Relaxed structures: Ti3ZrO8

One point defect at a time was put into Ti3ZrO8: O vacancy (site 5 of 6); Zr vacancy. The perfect cell has 48 atoms. Its lattice was held, and the atoms relaxed.

A neutral O vacancy (site 5 of 6) in Ti3ZrO8 (Pmm2), 48-atom cell, spin-polarized, relaxed in PBEsol:
{"group": "Fmm2", "cell": {"a": 12.612, "b": 14.791, "c": 11.106}, "sites": [["O", "4a", 0, 0, 0.1812], ["O", "4a", 0, 0, 0.4243], ["O", "4a", 0, 0, 0.8851], ["O", "8b", 0.25, 0.25, 0.1909], ["O", "8b", 0.25, 0.25, 0.4212], ["O", "8c", 0, 0.2376, 0.6741], ["O", "8c", 0, 0.2465, 0.9093], ["O", "8d", 0.2286, 0, 0.1889], ["O", "8d", 0.2453, 0, 0.911], ["O", "16e", 0.1215, 0.1274, 0.3389], ["O", "16e", 0.1304, 0.1248, 0.8263], ["O", "16e", 0.1349, 0.1283, 0.0657], ["O", "16e", 0.1371, 0.1027, 0.5783], ["Ti", "8d", 0.1174, 0, 0.2845], ["Ti", "8d", 0.1412, 0, 0.7574], ["Ti", "16e", 0.1249, 0.2486, 0.7717], ["Ti", "16e", 0.2497, 0.1239, 0.4729], ["Zr", "8c", 0, 0.1192, 0.9759], ["Zr", "8c", 0, 0.1309, 0.4954]]}

A neutral Zr vacancy in Ti3ZrO8 (Pmm2), 48-atom cell, relaxed in PBEsol:
47
Lattice="0 6.3058 5.5531 0 -6.3058 5.5531 7.3955 0 5.5531" pbc="T T T"
O 0.032 0.002 0.855
Ti 1.845 -0.041 3.159
O 3.702 0.044 3.646
O 0.036 -3.15 3.83
O 0.02 -0.054 3.81
O 0.102 3.156 3.871
O 1.895 -1.572 4.569
O 1.884 1.38 4.721
Ti 0.153 1.712 5.191
Ti 0.153 4.6 5.191
Ti 0.084 -4.675 5.343
Ti 0.084 -1.625 5.343
Ti 3.805 -1.602 5.253
Ti 3.714 1.622 5.376
O 3.676 -0.081 6.172
O 3.692 -3.15 6.274
O 0.032 0.003 6.408
O 0.24 3.156 6.366
O 3.617 3.156 6.483
O 0.982 -5.42 7.019
O 0.982 -0.88 7.019
O 5.571 -1.474 7.611
O 1.917 1.382 7.551
O 5.487 1.388 7.572
O 1.917 4.929 7.551
Zr 1.917 3.156 8.413
Zr 5.704 3.156 8.431
Zr 5.442 -3.15 8.658
Ti 1.845 0.046 8.712
Ti 5.555 -0.033 8.67
O 3.702 -0.038 9.199
O 3.788 3.156 9.255
O 0.02 0.06 9.363
O 3.678 -3.15 9.562
O 1.895 1.578 10.122
O 5.637 1.559 10.22
O 5.637 4.753 10.22
O 5.562 -4.763 10.307
O 5.562 -1.537 10.307
O 1.884 -1.374 10.274
Ti 3.805 1.608 10.806
Ti 3.714 -1.617 10.93
O 3.676 0.087 11.725
O 7.187 -3.15 11.91
O 5.487 -1.382 13.125
O 5.571 1.48 13.164
Ti 5.555 0.038 14.223
